Ti2SiMoC4 (C2/m)

This crystal was modelled from Ti2VMoC4 (C2/m; itself made from TiVC2 by substitution) by replacing V by Si.

Method
Structure relaxed by r2SCAN in our DFT code. Relaxed separately: the hybrid HSE06 (our DFT code) and PBEsol (our DFT code).

Computing times, on virtual CPUs of a shared AMD EPYC server
Method | k-points | One run
r2SCAN (our DFT code) | 12×12×7 | 86 s on 1 CPU
PBEsol (our DFT code) | 12×12×7 | 56 s on 1 CPU
rMS-RPBEl (VASP) | 12×12×7 | not given
r2SCAN+D3(BJ) (our DFT code) | 12×12×7 | 50 s on 1 CPU
HSE06 (our DFT code) | 10×10×6 | 55 s on 4 CPUs
One run is the wall time to compute the 8-atom cell from scratch, at fixed geometry with those k-points, plus any analysis of its bands, orbitals and charges, which differs between methods.

The formation energy's elemental references include diamond-cubic C. HSE06 tends to make a metal's bands too wide and its moments too large, so a GGA is often nearer to measurement. The density of states is a broadened average over interpolated bands, and can be 20% or more from the value at the Fermi level itself.

Structure
The crystal is monoclinic (C2/m). Its primitive cell in fractional coordinates:
a, b, c = 5.182, 5.182, 5.339 Å; α, β, γ = 99.19°, 99.19°, 33.51°
C 0.3867 0.3867 0.1138
C 0.1249 0.1249 0.3667
C 0.8751 0.8751 0.6333
C 0.6133 0.6133 0.8862
Ti 0.7509 0.7509 0.2517
Ti 0.2491 0.2491 0.7483
Si 0 0 0
Mo 0.5 0.5 0.5

Stability
At 0 K, PBEsol finds no imaginary vibration at the zone centre, though the machine-learned potential PET-OMat-S finds it unstable, with imaginary vibration at the zone centre (down to 29i cm⁻¹).

Properties
Property | Method and value
Formation energy (eV/atom) | r2SCAN gives −0.322, HSE06 gives −0.278, PBEsol gives −0.297
Volume per atom (Å³) | r2SCAN gives 9.76, HSE06 gives 9.59, PBEsol gives 9.59
Bulk modulus (GPa) | r2SCAN gives 277, PBEsol gives 282
Density of states at E_F (states/eV per atom) | r2SCAN gives 0.29, HSE06 gives 0.21, PBEsol gives 0.30
Shear modulus (GPa) | r2SCAN gives 189, PBEsol gives 188
Debye temperature from elasticity (K) | r2SCAN gives 888, PBEsol gives 884

It has no band gap in r2SCAN, and the states at the Fermi level are mainly Mo d and Ti d. It has none in HSE06 either.